Relaxed structures: Rb2AsP2

One point defect at a time was put into Rb2AsP2: As-on-P antisite; P-on-As antisite; Rb vacancy (8-fold site). The perfect cell has 50 atoms. Its lattice was held, and the atoms relaxed.

Rb2AsP2 (Fmmm), relaxed in r2SCAN:
{"group": "Fmmm", "cell": {"a": 9.194, "b": 9.815, "c": 14.781}, "sites": [["As", "8i", 0, 0, 0.3475], ["P", "16n", 0.2126, 0, 0.4273], ["Rb", "8f", 0.25, 0.25, 0.25], ["Rb", "8h", 0, 0.2227, 0]]}

Rb2AsP2 (Fmmm), relaxed in r2SCAN+D3(BJ):
{"group": "Fmmm", "cell": {"a": 9.087, "b": 9.741, "c": 14.554}, "sites": [["As", "8i", 0, 0, 0.3453], ["P", "16n", 0.2147, 0, 0.4263], ["Rb", "8f", 0.25, 0.25, 0.25], ["Rb", "8h", 0, 0.2225, 0]]}

A neutral As-on-P antisite in Rb2AsP2 (Fmmm), 50-atom cell, relaxed in r2SCAN:
50
Lattice="9.1945 -4.9075 -7.3905 -9.1945 4.9075 -7.3905 4.5972 9.8151 7.3905" pbc="T T T"
Rb -2.311 2.449 -11.082
Rb 2.293 2.442 -11.091
As -0.005 0.013 -9.644
P 1.951 -0.013 -8.467
P -2.641 4.896 -8.466
P 2.628 4.899 -8.468
Rb 4.598 -2.186 -7.387
Rb 4.602 2.189 -7.397
Rb -0.007 2.725 -7.393
Rb -0.006 7.098 -7.394
Rb 4.602 7.627 -7.392
P 1.953 0.03 -6.32
P 7.24 -0.001 -6.312
P -6.55 4.926 -6.317
P -2.641 4.926 -6.317
P 2.651 4.919 -6.326
P 1.951 9.825 -6.312
P 6.574 4.92 -6.244
As 9.194 -0.023 -5.131
As -4.596 4.893 -5.137
As 4.59 4.898 -5.125
As -0.005 9.801 -5.134
Rb 6.903 2.448 -3.689
Rb -2.297 2.452 -3.691
Rb 2.292 2.456 -3.69
Rb -2.303 7.329 -3.722
Rb 2.294 7.362 -3.687
Rb 6.892 7.368 -3.688
As 4.598 0.02 -2.252
As 9.194 4.923 -2.251
As -4.651 9.828 -2.314
As 0 4.911 -2.248
P 2.645 -0.012 -1.073
P -1.954 4.894 -1.07
P 1.955 4.888 -1.069
P 7.239 4.897 -1.073
P 11.147 4.889 -1.07
As -2.57 9.803 -1.128
P 2.639 9.798 -1.073
Rb -0.003 2.179 0
Rb 4.598 2.725 0.006
Rb 4.595 7.094 0.003
Rb 0.021 7.606 0.024
Rb 0.02 12.017 0.013
P 1.955 4.906 1.08
P 7.237 4.925 1.075
P 2.642 9.833 1.075
As 4.597 9.812 2.252
Rb 2.282 7.372 3.688
Rb 6.898 7.397 3.667

A neutral As-on-P antisite in Rb2AsP2 (Fmmm), 50-atom cell, relaxed in PBEsol:
50
Lattice="9.0742 -4.8522 -7.3072 -9.0742 4.8522 -7.3072 4.5371 9.7044 7.3072" pbc="T T T"
Rb -2.28 2.422 -10.957
Rb 2.263 2.415 -10.966
As -0.005 0.006 -9.562
P 1.955 -0.006 -8.386
P -2.577 4.848 -8.384
P 2.565 4.848 -8.388
Rb 4.536 -2.197 -7.305
Rb 4.54 2.201 -7.312
Rb -0.006 2.66 -7.313
Rb -0.004 7.053 -7.309
Rb 4.539 7.505 -7.308
P 1.956 0.025 -6.236
P 7.116 -0.007 -6.227
P -6.494 4.865 -6.233
P -2.577 4.865 -6.233
P 2.587 4.859 -6.242
P 6.518 4.861 -6.159
P 1.954 9.712 -6.226
As -0.002 0.003 -5.056
As -4.536 4.843 -5.054
As 9.074 -0.021 -5.047
As 4.53 4.846 -5.041
As -0.006 9.696 -5.049
Rb -2.272 7.245 -3.681
Rb -2.268 2.425 -3.65
Rb 2.265 2.429 -3.649
Rb 6.812 2.421 -3.648
Rb 2.262 7.277 -3.646
Rb 6.804 7.284 -3.647
As 4.538 0.016 -2.253
As 9.073 4.863 -2.251
As -4.588 9.713 -2.315
As 0.001 4.848 -2.248
P 2.581 -0.011 -1.075
P -1.957 4.847 -1.07
P 1.959 4.836 -1.069
P 7.114 4.848 -1.074
P 11.03 4.84 -1.069
As -2.504 9.698 -1.129
P 2.575 9.694 -1.075
Rb -0.002 2.189 0.001
Rb 4.537 2.659 0.005
Rb 4.536 7.05 0.004
Rb 0.02 7.484 0.023
Rb 0.021 11.918 0.013
P 1.959 4.849 1.082
P 7.112 4.863 1.077
P 2.577 9.716 1.075
Rb 2.255 7.288 3.648
Rb 6.805 7.316 3.623

A neutral As-on-P antisite in Rb2AsP2 (Fmmm), 50-atom cell, relaxed in r2SCAN+D3(BJ):
50
Lattice="9.0868 -4.8707 -7.277 -9.0868 4.8707 -7.277 4.5434 9.7414 7.277" pbc="T T T"
Rb -2.287 2.43 -10.911
Rb 2.267 2.423 -10.92
As -0.006 0.017 -9.528
P 1.946 -0.018 -8.352
P -2.592 4.857 -8.35
P 2.581 4.86 -8.356
Rb 4.542 -2.166 -7.271
Rb 4.549 2.171 -7.287
Rb -0.006 2.709 -7.279
Rb -0.004 7.04 -7.282
Rb 4.548 7.572 -7.279
P 1.948 0.037 -6.209
P 7.136 0.005 -6.199
P -6.493 4.888 -6.206
P -2.593 4.89 -6.206
P 2.603 4.884 -6.217
P 1.947 9.753 -6.2
P 6.518 4.888 -6.135
As 9.085 -0.028 -5.018
As -4.544 4.854 -5.026
As 4.538 4.858 -5.016
As -0.005 9.724 -5.022
Rb -2.277 7.274 -3.665
Rb -2.268 2.435 -3.634
Rb 2.265 2.439 -3.634
Rb 6.822 2.429 -3.632
Rb 2.269 7.304 -3.632
Rb 6.808 7.314 -3.63
As 4.544 0.021 -2.251
As -4.594 9.759 -2.315
As 0.001 4.879 -2.245
As 9.085 4.891 -2.249
P 2.595 -0.012 -1.072
P -1.95 4.851 -1.067
P 1.95 4.851 -1.066
P 7.135 4.856 -1.071
P 11.035 4.852 -1.068
As -2.517 9.726 -1.128
P 2.589 9.718 -1.07
Rb -0.003 2.159 -0.001
Rb 4.544 2.707 0.008
Rb 4.541 7.038 0.003
Rb 0.021 7.552 0.029
Rb 0.02 11.925 0.013
P 1.95 4.869 1.08
P 7.133 4.891 1.074
P 2.592 9.766 1.074
As 4.543 9.735 2.25
Rb 2.252 7.318 3.631
Rb 6.819 7.341 3.609

A neutral P-on-As antisite in Rb2AsP2 (Fmmm), 50-atom cell, relaxed in r2SCAN:
{"group": "C2", "cell": {"a": 20.844, "b": 14.781, "c": 14.639, "beta": 132.32}, "sites": [["As", "2a", 0, 0.4544, 0], ["As", "4c", 0.0998, 0.952, 0.8002], ["As", "4c", 0.101, 0.6469, 0.8007], ["As", "4c", 0.1996, 0.1472, 0.5991], ["As", "4c", 0.2001, 0.4522, 0.6001], ["P", "2a", 0, 0.1555, 0], ["P", "4c", 0.0409, 0.2273, 0.9184], ["P", "4c", 0.0424, 0.3729, 0.9154], ["P", "4c", 0.0577, 0.7265, 0.8849], ["P", "4c", 0.0579, 0.8718, 0.8857], ["P", "4c", 0.1428, 0.8725, 0.7156], ["P", "4c", 0.1429, 0.7271, 0.7151], ["P", "4c", 0.1567, 0.227, 0.6837], ["P", "4c", 0.158, 0.3724, 0.6857], ["P", "4c", 0.2415, 0.2271, 0.5133], ["P", "4c", 0.2439, 0.3725, 0.5167], ["Rb", "2b", 0, 0.0494, 0.5], ["Rb", "2b", 0, 0.5497, 0.5], ["Rb", "4c", 0.0336, 0.3002, 0.3775], ["Rb", "4c", 0.0661, 0.7996, 0.4215], ["Rb", "4c", 0.0984, 0.0507, 0.2951], ["Rb", "4c", 0.1003, 0.5497, 0.3004], ["Rb", "4c", 0.1338, 0.7985, 0.1784], ["Rb", "4c", 0.1664, 0.3014, 0.222], ["Rb", "4c", 0.1969, 0.0507, 0.0989], ["Rb", "4c", 0.2002, 0.5496, 0.1002], ["Rb", "4c", 0.2331, 0.2999, 0.9778]]}

A neutral P-on-As antisite in Rb2AsP2 (Fmmm), 50-atom cell, relaxed in PBEsol:
{"group": "C2", "cell": {"a": 20.58, "b": 14.614, "c": 14.45, "beta": 132.25}, "sites": [["As", "2a", 0, 0.4561, 0], ["As", "4c", 0.0999, 0.9537, 0.8004], ["As", "4c", 0.101, 0.6451, 0.8007], ["As", "4c", 0.1993, 0.1454, 0.5987], ["As", "4c", 0.2003, 0.454, 0.6004], ["P", "2a", 0, 0.1539, 0], ["P", "4c", 0.0414, 0.2265, 0.9171], ["P", "4c", 0.0429, 0.3739, 0.914], ["P", "4c", 0.057, 0.7254, 0.8862], ["P", "4c", 0.0574, 0.8726, 0.8872], ["P", "4c", 0.1431, 0.8734, 0.7139], ["P", "4c", 0.1437, 0.7261, 0.714], ["P", "4c", 0.156, 0.2261, 0.685], ["P", "4c", 0.1576, 0.3733, 0.6873], ["P", "4c", 0.2424, 0.2262, 0.5124], ["P", "4c", 0.244, 0.3735, 0.5146], ["Rb", "2b", 0, 0.0494, 0.5], ["Rb", "2b", 0, 0.5497, 0.5], ["Rb", "4c", 0.0358, 0.3004, 0.3806], ["Rb", "4c", 0.064, 0.7996, 0.4185], ["Rb", "4c", 0.0983, 0.0506, 0.2949], ["Rb", "4c", 0.1004, 0.5498, 0.3005], ["Rb", "4c", 0.136, 0.7984, 0.1814], ["Rb", "4c", 0.1643, 0.3012, 0.2191], ["Rb", "4c", 0.1967, 0.0507, 0.0988], ["Rb", "4c", 0.2004, 0.5496, 0.1004], ["Rb", "4c", 0.2353, 0.2999, 0.9808]]}

A neutral P-on-As antisite in Rb2AsP2 (Fmmm), 50-atom cell, relaxed in r2SCAN+D3(BJ):
{"group": "C2", "cell": {"a": 20.62, "b": 14.554, "c": 14.474, "beta": 132.14}, "sites": [["As", "2a", 0, 0.457, 0], ["As", "4c", 0.0998, 0.9541, 0.8003], ["As", "4c", 0.1012, 0.6445, 0.8009], ["As", "4c", 0.1996, 0.1448, 0.5991], ["As", "4c", 0.1999, 0.4544, 0.5999], ["P", "2a", 0, 0.1538, 0], ["P", "4c", 0.0412, 0.2267, 0.9176], ["P", "4c", 0.0428, 0.3743, 0.9146], ["P", "4c", 0.0572, 0.7253, 0.8856], ["P", "4c", 0.0577, 0.8726, 0.8869], ["P", "4c", 0.1431, 0.8735, 0.7147], ["P", "4c", 0.1433, 0.726, 0.7143], ["P", "4c", 0.1558, 0.2259, 0.6838], ["P", "4c", 0.1581, 0.3733, 0.6872], ["P", "4c", 0.2418, 0.2261, 0.5122], ["P", "4c", 0.2444, 0.3735, 0.5159], ["Rb", "2b", 0, 0.0492, 0.5], ["Rb", "2b", 0, 0.5496, 0.5], ["Rb", "4c", 0.0333, 0.3002, 0.3771], ["Rb", "4c", 0.0663, 0.7995, 0.4218], ["Rb", "4c", 0.0984, 0.0506, 0.2949], ["Rb", "4c", 0.1003, 0.5498, 0.3006], ["Rb", "4c", 0.1336, 0.7982, 0.1782], ["Rb", "4c", 0.1667, 0.3017, 0.2223], ["Rb", "4c", 0.1968, 0.0507, 0.0991], ["Rb", "4c", 0.2005, 0.5497, 0.1004], ["Rb", "4c", 0.2327, 0.2997, 0.9775]]}

A neutral Rb vacancy (8-fold site) in Rb2AsP2 (Fmmm), 50-atom cell, spin-polarized, relaxed in r2SCAN:
{"group": "C2", "cell": {"a": 20.844, "b": 14.781, "c": 14.639, "beta": 132.32}, "sites": [["As", "2a", 0, 0.0559, 0], ["As", "2a", 0, 0.7507, 0], ["As", "4c", 0.1006, 0.5544, 0.8028], ["As", "4c", 0.1029, 0.2488, 0.8014], ["As", "4c", 0.202, 0.7439, 0.6002], ["As", "4c", 0.2037, 0.0493, 0.604], ["P", "4c", 0.042, 0.9754, 0.9144], ["P", "4c", 0.042, 0.8305, 0.9142], ["P", "4c", 0.0548, 0.4721, 0.8824], ["P", "4c", 0.0625, 0.3278, 0.8899], ["P", "4c", 0.1425, 0.4747, 0.7164], ["P", "4c", 0.149, 0.3308, 0.7234], ["P", "4c", 0.1581, 0.8247, 0.6834], ["P", "4c", 0.1649, 0.9686, 0.6928], ["P", "4c", 0.2402, 0.8254, 0.5098], ["P", "4c", 0.2489, 0.9696, 0.5226], ["Rb", "2b", 0, 0.6496, 0.5], ["Rb", "4c", 0.0329, 0.9062, 0.3815], ["Rb", "4c", 0.0643, 0.3932, 0.4243], ["Rb", "4c", 0.097, 0.1498, 0.3086], ["Rb", "4c", 0.0985, 0.6502, 0.2985], ["Rb", "4c", 0.1305, 0.3943, 0.1764], ["Rb", "4c", 0.1665, 0.9037, 0.2227], ["Rb", "4c", 0.2002, 0.1503, 0.0998], ["Rb", "4c", 0.2009, 0.6506, 0.1036], ["Rb", "4c", 0.2316, 0.9026, 0.9749]]}

A neutral Rb vacancy (8-fold site) in Rb2AsP2 (Fmmm), 50-atom cell, spin-polarized, relaxed in PBEsol:
{"group": "C2", "cell": {"a": 20.58, "b": 14.614, "c": 14.45, "beta": 132.25}, "sites": [["As", "2a", 0, 0.0577, 0], ["As", "2a", 0, 0.7488, 0], ["As", "4c", 0.101, 0.5563, 0.8035], ["As", "4c", 0.102, 0.2471, 0.7998], ["As", "4c", 0.2026, 0.051, 0.6029], ["As", "4c", 0.2026, 0.742, 0.601], ["P", "4c", 0.0423, 0.9763, 0.9127], ["P", "4c", 0.043, 0.8296, 0.9135], ["P", "4c", 0.0533, 0.473, 0.8825], ["P", "4c", 0.0624, 0.3268, 0.8917], ["P", "4c", 0.1426, 0.4759, 0.7144], ["P", "4c", 0.1502, 0.3301, 0.7226], ["P", "4c", 0.1569, 0.8235, 0.6841], ["P", "4c", 0.1646, 0.9693, 0.6948], ["P", "4c", 0.2403, 0.8246, 0.5079], ["P", "4c", 0.2499, 0.9706, 0.522], ["Rb", "2b", 0, 0.6495, 0.5], ["Rb", "4c", 0.035, 0.9053, 0.3841], ["Rb", "4c", 0.0624, 0.3941, 0.4216], ["Rb", "4c", 0.0972, 0.1499, 0.3084], ["Rb", "4c", 0.0987, 0.6502, 0.2987], ["Rb", "4c", 0.1325, 0.3944, 0.1791], ["Rb", "4c", 0.1644, 0.9037, 0.22], ["Rb", "4c", 0.2001, 0.1504, 0.0993], ["Rb", "4c", 0.2009, 0.6505, 0.1036], ["Rb", "4c", 0.2339, 0.9025, 0.9779]]}

A neutral Rb vacancy (8-fold site) in Rb2AsP2 (Fmmm), 50-atom cell, spin-polarized, relaxed in r2SCAN+D3(BJ):
{"group": "C2", "cell": {"a": 20.62, "b": 14.554, "c": 14.474, "beta": 132.14}, "sites": [["As", "2a", 0, 0.0582, 0], ["As", "2a", 0, 0.7483, 0], ["As", "4c", 0.1001, 0.5554, 0.8014], ["As", "4c", 0.1023, 0.245, 0.8005], ["As", "4c", 0.2014, 0.7429, 0.6003], ["As", "4c", 0.203, 0.0532, 0.6038], ["P", "4c", 0.0423, 0.9764, 0.9135], ["P", "4c", 0.0427, 0.8294, 0.9138], ["P", "4c", 0.0543, 0.4722, 0.8826], ["P", "4c", 0.0618, 0.3258, 0.8901], ["P", "4c", 0.1426, 0.474, 0.7147], ["P", "4c", 0.1484, 0.3279, 0.7209], ["P", "4c", 0.1572, 0.8252, 0.6843], ["P", "4c", 0.1638, 0.9713, 0.6934], ["P", "4c", 0.2403, 0.8256, 0.5095], ["P", "4c", 0.2489, 0.9718, 0.5219], ["Rb", "2b", 0, 0.6497, 0.5], ["Rb", "4c", 0.0324, 0.9078, 0.3808], ["Rb", "4c", 0.0651, 0.392, 0.4248], ["Rb", "4c", 0.0979, 0.1501, 0.308], ["Rb", "4c", 0.0984, 0.6506, 0.2989], ["Rb", "4c", 0.1307, 0.395, 0.1761], ["Rb", "4c", 0.1666, 0.9035, 0.2232], ["Rb", "4c", 0.1997, 0.6502, 0.1015], ["Rb", "4c", 0.2008, 0.1499, 0.1005], ["Rb", "4c", 0.2318, 0.9019, 0.9755]]}
